Relaxed structures: SiSe2

Sheets with different numbers of (001) layers were taken from layered SiSe2, stacked as in the bulk. Each sheet stands free in vacuum, and its atoms and in-plane lattice relaxed.

SiSe2 (P-4m2), relaxed in HSE06+D3 (VASP):
{"group": "P-4m2", "cell": {"a": 3.549, "c": 6.097}, "sites": [["Se", "2g", 0, 0.5, 0.762], ["Si", "1b", 0.5, 0.5, 0]]}

SiSe2 (P-4m2), relaxed in rVV10 (our DFT code):
{"group": "P-4m2", "cell": {"a": 3.613, "c": 5.829}, "sites": [["Se", "2g", 0, 0.5, 0.745], ["Si", "1b", 0.5, 0.5, 0]]}

SiSe2 (P-4m2), relaxed in r2SCAN+D3(BJ) (our DFT code):
{"group": "P-4m2", "cell": {"a": 3.554, "c": 5.871}, "sites": [["Se", "2g", 0, 0.5, 0.7522], ["Si", "1b", 0.5, 0.5, 0]]}

SiSe2 (P-4m2), relaxed in SCAN+rVV10 (VASP):
{"group": "P-4m2", "cell": {"a": 3.555, "c": 5.908}, "sites": [["Se", "2g", 0, 0.5, 0.7534], ["Si", "1b", 0.5, 0.5, 0]]}

A sheet of SiSe2 (P-4m2), 1 layer, relaxed in HSE06+D3 (VASP):
3
Lattice="3.5511 0 0 0 3.5511 0 0 0 15.9818" pbc="T T F"
Se 1.775 0 6.539
Si 3.551 0 7.991
Se 3.551 1.776 9.443

A sheet of SiSe2 (P-4m2), 1 layer, relaxed in rVV10 (our DFT code):
3
Lattice="3.6054 0 0 0 3.6054 0 0 0 15.9818" pbc="T T F"
Se 1.802 0 6.506
Si 3.605 0 7.991
Se 3.605 1.803 9.476

A sheet of SiSe2 (P-4m2), 1 layer, relaxed in r2SCAN+D3(BJ) (our DFT code):
3
Lattice="3.5552 0 0 0 3.5552 0 0 0 15.9818" pbc="T T F"
Se 1.777 0 6.536
Si 3.555 0 7.991
Se 3.555 1.778 9.446

A sheet of SiSe2 (P-4m2), 1 layer, relaxed in SCAN+rVV10 (VASP):
3
Lattice="3.5515 0 0 0 3.5515 0 0 0 15.9818" pbc="T T F"
Se 1.775 0 6.533
Si 3.551 0 7.991
Se 3.551 1.776 9.449

A sheet of SiSe2 (P-4m2), 2 layers, relaxed in HSE06+D3 (VASP):
6
Lattice="3.5495 0 0 0 3.5495 0 0 0 21.8137" pbc="T T F"
Se 1.774 0 6.386
Si 3.549 0 7.838
Se 3.549 1.775 9.29
Se 1.774 0 12.524
Si 3.549 0 13.976
Se 3.549 1.775 15.428

A sheet of SiSe2 (P-4m2), 2 layers, relaxed in rVV10 (our DFT code):
6
Lattice="3.609 0 0 0 3.609 0 0 0 21.8137" pbc="T T F"
Se 1.804 0 6.493
Si 3.608 0 7.977
Se 3.608 1.805 9.464
Se 1.804 0 12.349
Si 3.608 0 13.837
Se 3.608 1.805 15.321

A sheet of SiSe2 (P-4m2), 2 layers, relaxed in r2SCAN+D3(BJ) (our DFT code):
6
Lattice="3.5546 0 0 0 3.5546 0 0 0 21.8137" pbc="T T F"
Se 1.777 0 6.51
Si 3.554 0 7.964
Se 3.554 1.777 9.42
Se 1.777 0 12.394
Si 3.554 0 13.849
Se 3.554 1.777 15.304

A sheet of SiSe2 (P-4m2), 2 layers, relaxed in SCAN+rVV10 (VASP):
6
Lattice="3.5539 0 0 0 3.5539 0 0 0 21.8137" pbc="T T F"
Se 1.776 0 6.486
Si 3.553 0 7.943
Se 3.553 1.777 9.401
Se 1.776 0 12.413
Si 3.553 0 13.871
Se 3.553 1.777 15.327

A sheet of SiSe2 (P-4m2), 3 layers, relaxed in HSE06+D3 (VASP):
9
Lattice="3.5493 0 0 0 3.5493 0 0 0 27.6456" pbc="T T F"
Se 1.774 0 6.231
Si 3.549 0 7.683
Se 3.549 1.775 9.135
Se 1.774 0 12.371
Si 3.549 0 13.823
Se 3.549 1.775 15.274
Se 1.774 0 18.51
Si 3.549 0 19.962
Se 3.549 1.775 21.415

A sheet of SiSe2 (P-4m2), 3 layers, relaxed in rVV10 (our DFT code):
9
Lattice="3.6104 0 0 0 3.6104 0 0 0 27.6456" pbc="T T F"
Se 1.805 0 6.489
Si 3.61 0 7.973
Se 3.61 1.805 9.46
Se 1.805 0 12.336
Si 3.61 0 13.823
Se 3.61 1.805 15.31
Se 1.805 0 18.186
Si 3.61 0 19.673
Se 3.61 1.805 21.157

A sheet of SiSe2 (P-4m2), 3 layers, relaxed in r2SCAN+D3(BJ) (our DFT code):
9
Lattice="3.5544 0 0 0 3.5544 0 0 0 27.6456" pbc="T T F"
Se 1.777 0 6.485
Si 3.554 0 7.939
Se 3.554 1.777 9.395
Se 1.777 0 12.368
Si 3.554 0 13.823
Se 3.554 1.777 15.278
Se 1.777 0 18.251
Si 3.554 0 19.706
Se 3.554 1.777 21.161

A sheet of SiSe2 (P-4m2), 3 layers, relaxed in SCAN+rVV10 (VASP):
9
Lattice="3.5547 0 0 0 3.5547 0 0 0 27.6456" pbc="T T F"
Se 1.777 0 6.46
Si 3.554 0 7.916
Se 3.554 1.777 9.374
Se 1.777 0 12.363
Si 3.554 0 13.823
Se 3.554 1.777 15.283
Se 1.777 0 18.271
Si 3.554 0 19.729
Se 3.554 1.777 21.185
